Crystal record: VTiCN (P4/mmm)

The starting structure is that of TiN (Fm-3m), with 1/2 of the N replaced by C and 1/2 of the Ti replaced by V in one ordered arrangement.

How was it computed?
We optimised the atoms and lattice with plane-wave LDA in Quantum ESPRESSO, keeping the symmetry. For comparison we relaxed it with the machine-learned potential SevenNet-0 and PBE (VASP).

Computing times, on virtual CPUs of a shared server
Method | k-points | One run
LDA (Quantum ESPRESSO) | 13×13×9 | 2.1 min on 1 CPU
PBE (VASP) | 13×13×9 | not given
r2SCAN (VASP) | 13×13×9 | not given
SevenNet-0 | n/a | under 1 s on 1 CPU
One run is the wall time to compute the 4-atom cell from scratch, at fixed geometry with those k-points, plus any analysis of its bands, orbitals and charges, which differs between methods.

A machine-learned potential finds that this structure, once disturbed, distorts and gains at least 7 meV per atom. The density of states is a broadened average over interpolated bands, and can be 20% or more from the value at the Fermi level itself. The formation energy's elemental references include diamond-cubic C. The Fermi velocity is from interpolated bands, which at times puts it 10 to 20% too low. The k-mesh alone can make changes of about 3% in the density of states, so its trend here is hardly resolved.

Where are the atoms?
Tetragonal, P4/mmm (No. 123), with a = 2.943 Å, c = 4.105 Å
C 1b (0, 0, 1/2)
N 1c (1/2, 1/2, 0)
Ti 1d (1/2, 1/2, 1/2)
V 1a (0, 0, 0)

What does the calculation predict?
Property | LDA | SevenNet-0 | PBE
Formation energy (eV/atom) | −1.239 | −1.014 | −0.986
Volume per atom (Å³) | 8.89 | 9.56 | 9.40
Bulk modulus (GPa) | n/a | 271 | n/a
Density of states at E_F (states/eV per atom) | 0.51 | n/a | 0.56
Mean Fermi velocity (10⁵ m/s) | 5.0 | n/a | 4.7

It has no band gap in LDA, and the states at the Fermi level are mainly V d.

What is known of its stability?
At 0 K, SevenNet-0 finds it unstable, with imaginary vibration in a supercell of 32 atoms (down to 109i cm⁻¹).